Relaxed structures: GaAlSb2

Biaxial strain was applied to GaAlSb2 in the (001) plane. Positive strain is tensile. The atoms and the rest of the lattice relaxed, so that the only stress is the imposed one.

GaAlSb2 (P-4m2), relaxed in rSCAN (VASP):
{"group": "P-4m2", "cell": {"a": 4.36, "c": 6.149}, "sites": [["Al", "1c", 0.5, 0.5, 0.5], ["Ga", "1a", 0, 0, 0], ["Sb", "2g", 0, 0.5, 0.2491]]}

GaAlSb2 (P-4m2), relaxed in PBE+D3 (SIESTA):
{"group": "P-4m2", "cell": {"a": 4.396, "c": 6.192}, "sites": [["Al", "1c", 0.5, 0.5, 0.5], ["Ga", "1a", 0, 0, 0], ["Sb", "2g", 0, 0.5, 0.2504]]}

GaAlSb2 (P-4m2), -1.2% biaxial strain in the (001) plane, relaxed in r2SCAN (VASP):
{"group": "P-4m2", "cell": {"a": 4.308, "c": 6.215}, "sites": [["Al", "1c", 0.5, 0.5, 0.5], ["Ga", "1a", 0, 0, 0], ["Sb", "2g", 0, 0.5, 0.2486]]}

GaAlSb2 (P-4m2), -1.2% biaxial strain in the (001) plane, relaxed in PBEsol (Quantum ESPRESSO):
{"group": "P-4m2", "cell": {"a": 4.289, "c": 6.182}, "sites": [["Al", "1c", 0.5, 0.5, 0.5], ["Ga", "1a", 0, 0, 0], ["Sb", "2g", 0, 0.5, 0.2486]]}

GaAlSb2 (P-4m2), -1.2% biaxial strain in the (001) plane, relaxed in PBEsol+D3(BJ) (VASP):
{"group": "P-4m2", "cell": {"a": 4.253, "c": 6.133}, "sites": [["Al", "1c", 0.5, 0.5, 0.5], ["Ga", "1a", 0, 0, 0], ["Sb", "2g", 0, 0.5, 0.248]]}

GaAlSb2 (P-4m2), -1.2% biaxial strain in the (001) plane, relaxed in rSCAN (VASP):
{"group": "P-4m2", "cell": {"a": 4.308, "c": 6.221}, "sites": [["Al", "1c", 0.5, 0.5, 0.5], ["Ga", "1a", 0, 0, 0], ["Sb", "2g", 0, 0.5, 0.2488]]}

GaAlSb2 (P-4m2), -1.2% biaxial strain in the (001) plane, relaxed in PBE+D3 (SIESTA):
{"group": "P-4m2", "cell": {"a": 4.344, "c": 6.263}, "sites": [["Al", "1c", 0.5, 0.5, 0.5], ["Ga", "1a", 0, 0, 0], ["Sb", "2g", 0, 0.5, 0.2502]]}

GaAlSb2 (P-4m2), +1.2% biaxial strain in the (001) plane, relaxed in r2SCAN (VASP):
{"group": "P-4m2", "cell": {"a": 4.412, "c": 6.08}, "sites": [["Al", "1c", 0.5, 0.5, 0.5], ["Ga", "1a", 0, 0, 0], ["Sb", "2g", 0, 0.5, 0.2491]]}

GaAlSb2 (P-4m2), +1.2% biaxial strain in the (001) plane, relaxed in PBEsol (Quantum ESPRESSO):
{"group": "P-4m2", "cell": {"a": 4.393, "c": 6.044}, "sites": [["Al", "1c", 0.5, 0.5, 0.5], ["Ga", "1a", 0, 0, 0], ["Sb", "2g", 0, 0.5, 0.2491]]}

GaAlSb2 (P-4m2), +1.2% biaxial strain in the (001) plane, relaxed in PBEsol+D3(BJ) (VASP):
{"group": "P-4m2", "cell": {"a": 4.356, "c": 5.984}, "sites": [["Al", "1c", 0.5, 0.5, 0.5], ["Ga", "1a", 0, 0, 0], ["Sb", "2g", 0, 0.5, 0.2485]]}

GaAlSb2 (P-4m2), +1.2% biaxial strain in the (001) plane, relaxed in rSCAN (VASP):
{"group": "P-4m2", "cell": {"a": 4.412, "c": 6.078}, "sites": [["Al", "1c", 0.5, 0.5, 0.5], ["Ga", "1a", 0, 0, 0], ["Sb", "2g", 0, 0.5, 0.2493]]}

GaAlSb2 (P-4m2), +1.2% biaxial strain in the (001) plane, relaxed in PBE+D3 (SIESTA):
{"group": "P-4m2", "cell": {"a": 4.449, "c": 6.122}, "sites": [["Al", "1c", 0.5, 0.5, 0.5], ["Ga", "1a", 0, 0, 0], ["Sb", "2g", 0, 0.5, 0.2507]]}

GaAlSb2 (P-4m2), +2.4% biaxial strain in the (001) plane, relaxed in r2SCAN (VASP):
{"group": "P-4m2", "cell": {"a": 4.465, "c": 6.011}, "sites": [["Al", "1c", 0.5, 0.5, 0.5], ["Ga", "1a", 0, 0, 0], ["Sb", "2g", 0, 0.5, 0.2494]]}

GaAlSb2 (P-4m2), +2.4% biaxial strain in the (001) plane, relaxed in PBEsol (Quantum ESPRESSO):
{"group": "P-4m2", "cell": {"a": 4.446, "c": 5.967}, "sites": [["Al", "1c", 0.5, 0.5, 0.5], ["Ga", "1a", 0, 0, 0], ["Sb", "2g", 0, 0.5, 0.2494]]}

GaAlSb2 (P-4m2), +2.4% biaxial strain in the (001) plane, relaxed in PBEsol+D3(BJ) (VASP):
{"group": "P-4m2", "cell": {"a": 4.408, "c": 5.906}, "sites": [["Al", "1c", 0.5, 0.5, 0.5], ["Ga", "1a", 0, 0, 0], ["Sb", "2g", 0, 0.5, 0.2488]]}

GaAlSb2 (P-4m2), +2.4% biaxial strain in the (001) plane, relaxed in rSCAN (VASP):
{"group": "P-4m2", "cell": {"a": 4.465, "c": 6.013}, "sites": [["Al", "1c", 0.5, 0.5, 0.5], ["Ga", "1a", 0, 0, 0], ["Sb", "2g", 0, 0.5, 0.2496]]}

GaAlSb2 (P-4m2), +2.4% biaxial strain in the (001) plane, relaxed in PBE+D3 (SIESTA):
{"group": "P-4m2", "cell": {"a": 4.502, "c": 6.05}, "sites": [["Al", "1c", 0.5, 0.5, 0.5], ["Ga", "1a", 0, 0, 0], ["Sb", "2g", 0, 0.5, 0.251]]}

GaAlSb2 (P-4m2), +2.4% biaxial strain in the (001) plane, other dimensions held, relaxed in r2SCAN (VASP):
{"group": "P-4m2", "cell": {"a": 4.465, "c": 6.149}, "sites": [["Al", "1c", 0.5, 0.5, 0.5], ["Ga", "1a", 0, 0, 0], ["Sb", "2g", 0, 0.5, 0.2493]]}

GaAlSb2 (P-4m2), +2.4% biaxial strain in the (001) plane, other dimensions held, relaxed in PBEsol (Quantum ESPRESSO):
{"group": "P-4m2", "cell": {"a": 4.446, "c": 6.112}, "sites": [["Al", "1c", 0.5, 0.5, 0.5], ["Ga", "1a", 0, 0, 0], ["Sb", "2g", 0, 0.5, 0.2493]]}

GaAlSb2 (P-4m2), +2.4% biaxial strain in the (001) plane, other dimensions held, relaxed in PBEsol+D3(BJ) (VASP):
{"group": "P-4m2", "cell": {"a": 4.408, "c": 6.06}, "sites": [["Al", "1c", 0.5, 0.5, 0.5], ["Ga", "1a", 0, 0, 0], ["Sb", "2g", 0, 0.5, 0.2486]]}

GaAlSb2 (P-4m2), +2.4% biaxial strain in the (001) plane, other dimensions held, relaxed in rSCAN (VASP):
{"group": "P-4m2", "cell": {"a": 4.465, "c": 6.149}, "sites": [["Al", "1c", 0.5, 0.5, 0.5], ["Ga", "1a", 0, 0, 0], ["Sb", "2g", 0, 0.5, 0.2495]]}

GaAlSb2 (P-4m2), +2.4% biaxial strain in the (001) plane, other dimensions held, relaxed in PBE+D3 (SIESTA):
{"group": "P-4m2", "cell": {"a": 4.502, "c": 6.193}, "sites": [["Al", "1c", 0.5, 0.5, 0.5], ["Ga", "1a", 0, 0, 0], ["Sb", "2g", 0, 0.5, 0.2509]]}
